Relaxed structures: V2Ir9Zn

In V2Ir9Zn, one Zn atom in 4 was replaced by Cu or Ga. All runs used one cell of 48 atoms, in which the atoms and the lattice relaxed.

V2Ir9Zn (P4/mmm), relaxed in r2SCAN (our DFT code):
{"group": "P4/mmm", "cell": {"a": 3.819, "c": 11.451}, "sites": [["Ir", "1c", 0.5, 0.5, 0], ["Ir", "2e", 0, 0.5, 0.5], ["Ir", "2h", 0.5, 0.5, 0.3359], ["Ir", "4i", 0, 0.5, 0.1726], ["V", "2g", 0, 0, 0.3272], ["Zn", "1a", 0, 0, 0]]}

V2Ir9Zn (P4/mmm), relaxed in PBEsol (our DFT code):
{"group": "P4/mmm", "cell": {"a": 3.803, "c": 11.408}, "sites": [["Ir", "1c", 0.5, 0.5, 0], ["Ir", "2e", 0, 0.5, 0.5], ["Ir", "2h", 0.5, 0.5, 0.3358], ["Ir", "4i", 0, 0.5, 0.1725], ["V", "2g", 0, 0, 0.3278], ["Zn", "1a", 0, 0, 0]]}

V2Ir9Zn (P4/mmm), relaxed in SOGGA (VASP):
{"group": "P4/mmm", "cell": {"a": 3.794, "c": 11.376}, "sites": [["Ir", "1c", 0.5, 0.5, 0], ["Ir", "2e", 0, 0.5, 0.5], ["Ir", "2h", 0.5, 0.5, 0.3356], ["Ir", "4i", 0, 0.5, 0.1722], ["V", "2g", 0, 0, 0.3281], ["Zn", "1a", 0, 0, 0]]}

V2Ir9Zn (P4/mmm), relaxed in HSE06 (our DFT code):
{"group": "P4/mmm", "cell": {"a": 3.803, "c": 11.408}, "sites": [["Ir", "1c", 0.5, 0.5, 0], ["Ir", "2e", 0, 0.5, 0.5], ["Ir", "2h", 0.5, 0.5, 0.3363], ["Ir", "4i", 0, 0.5, 0.1735], ["V", "2g", 0, 0, 0.3266], ["Zn", "1a", 0, 0, 0]]}

Cu substituting for Zn in V2Ir9Zn (P4/mmm), 1 in 4, relaxed in r2SCAN (our DFT code):
{"group": "I4/mmm", "cell": {"a": 7.632, "c": 22.889}, "sites": [["Cu", "2a", 0, 0, 0], ["Ir", "8h", 0.2468, 0.2468, 0], ["Ir", "16m", 0.2499, 0.2499, 0.3321], ["Ir", "16n", 0, 0.2495, 0.0861], ["Ir", "16n", 0, 0.2497, 0.4139], ["Ir", "16n", 0, 0.2499, 0.25], ["V", "4e", 0, 0, 0.1637], ["V", "4e", 0, 0, 0.3364], ["V", "8g", 0, 0.5, 0.1634], ["Zn", "2b", 0, 0, 0.5], ["Zn", "4c", 0, 0.5, 0]]}

Cu substituting for Zn in V2Ir9Zn (P4/mmm), 1 in 4, relaxed in PBEsol (our DFT code):
{"group": "I4/mmm", "cell": {"a": 7.598, "c": 22.809}, "sites": [["Cu", "2a", 0, 0, 0], ["Ir", "8h", 0.2469, 0.2469, 0], ["Ir", "16m", 0.25, 0.25, 0.3322], ["Ir", "16n", 0, 0.2495, 0.086], ["Ir", "16n", 0, 0.2498, 0.4139], ["Ir", "16n", 0, 0.2499, 0.25], ["V", "4e", 0, 0, 0.164], ["V", "4e", 0, 0, 0.3361], ["V", "8g", 0, 0.5, 0.1638], ["Zn", "2b", 0, 0, 0.5], ["Zn", "4c", 0, 0.5, 0]]}

Cu substituting for Zn in V2Ir9Zn (P4/mmm), 1 in 4, relaxed in SOGGA (VASP):
{"group": "I4/mmm", "cell": {"a": 7.581, "c": 22.742}, "sites": [["Cu", "2a", 0, 0, 0], ["Ir", "8h", 0.2468, 0.2468, 0], ["Ir", "16m", 0.25, 0.25, 0.3323], ["Ir", "16n", 0, 0.2494, 0.0859], ["Ir", "16n", 0, 0.2498, 0.4141], ["Ir", "16n", 0, 0.2499, 0.25], ["V", "4e", 0, 0, 0.1641], ["V", "4e", 0, 0, 0.336], ["V", "8g", 0, 0.5, 0.1639], ["Zn", "2b", 0, 0, 0.5], ["Zn", "4c", 0, 0.5, 0]]}

Cu substituting for Zn in V2Ir9Zn (P4/mmm), 1 in 4, relaxed in HSE06 (our DFT code):
{"group": "I4/mmm", "cell": {"a": 7.599, "c": 22.798}, "sites": [["Cu", "2a", 0, 0, 0], ["Ir", "8h", 0.2472, 0.2472, 0], ["Ir", "16m", 0.2499, 0.2499, 0.332], ["Ir", "16n", 0, 0.2496, 0.4134], ["Ir", "16n", 0, 0.2497, 0.0864], ["Ir", "16n", 0, 0.2498, 0.25], ["V", "4e", 0, 0, 0.1635], ["V", "4e", 0, 0, 0.3365], ["V", "8g", 0, 0.5, 0.163], ["Zn", "2b", 0, 0, 0.5], ["Zn", "4c", 0, 0.5, 0]]}

Ga substituting for Zn in V2Ir9Zn (P4/mmm), 1 in 4, relaxed in r2SCAN (our DFT code):
{"group": "I4/mmm", "cell": {"a": 7.638, "c": 22.92}, "sites": [["Ga", "2a", 0, 0, 0], ["Ir", "8h", 0.2488, 0.2488, 0], ["Ir", "16m", 0.2497, 0.2497, 0.332], ["Ir", "16n", 0, 0.25, 0.0867], ["Ir", "16n", 0, 0.2501, 0.2499], ["Ir", "16n", 0, 0.2502, 0.4138], ["V", "4e", 0, 0, 0.1642], ["V", "4e", 0, 0, 0.3366], ["V", "8g", 0, 0.5, 0.1636], ["Zn", "2b", 0, 0, 0.5], ["Zn", "4c", 0, 0.5, 0]]}

Ga substituting for Zn in V2Ir9Zn (P4/mmm), 1 in 4, relaxed in PBEsol (our DFT code):
{"group": "I4/mmm", "cell": {"a": 7.607, "c": 22.828}, "sites": [["Ga", "2a", 0, 0, 0], ["Ir", "8h", 0.2491, 0.2491, 0], ["Ir", "16m", 0.2497, 0.2497, 0.3321], ["Ir", "16n", 0, 0.2501, 0.0866], ["Ir", "16n", 0, 0.2501, 0.2499], ["Ir", "16n", 0, 0.2501, 0.4139], ["V", "4e", 0, 0, 0.1645], ["V", "4e", 0, 0, 0.3363], ["V", "8g", 0, 0.5, 0.1639], ["Zn", "2b", 0, 0, 0.5], ["Zn", "4c", 0, 0.5, 0]]}

Ga substituting for Zn in V2Ir9Zn (P4/mmm), 1 in 4, relaxed in SOGGA (VASP):
{"group": "I4/mmm", "cell": {"a": 7.589, "c": 22.766}, "sites": [["Ga", "2a", 0, 0, 0], ["Ir", "8h", 0.2492, 0.2492, 0], ["Ir", "16m", 0.2498, 0.2498, 0.3322], ["Ir", "16n", 0, 0.2501, 0.2499], ["Ir", "16n", 0, 0.2501, 0.0865], ["Ir", "16n", 0, 0.2501, 0.414], ["V", "4e", 0, 0, 0.1646], ["V", "4e", 0, 0, 0.3361], ["V", "8g", 0, 0.5, 0.1641], ["Zn", "2b", 0, 0, 0.5], ["Zn", "4c", 0, 0.5, 0]]}

Ga substituting for Zn in V2Ir9Zn (P4/mmm), 1 in 4, relaxed in HSE06 (our DFT code):
{"group": "I4/mmm", "cell": {"a": 7.606, "c": 22.83}, "sites": [["Ga", "2a", 0, 0, 0], ["Ir", "8h", 0.2485, 0.2485, 0], ["Ir", "16m", 0.2497, 0.2497, 0.3319], ["Ir", "16n", 0, 0.2498, 0.0871], ["Ir", "16n", 0, 0.25, 0.2499], ["Ir", "16n", 0, 0.2501, 0.4134], ["V", "4e", 0, 0, 0.164], ["V", "4e", 0, 0, 0.337], ["V", "8g", 0, 0.5, 0.1633], ["Zn", "2b", 0, 0, 0.5], ["Zn", "4c", 0, 0.5, 0]]}
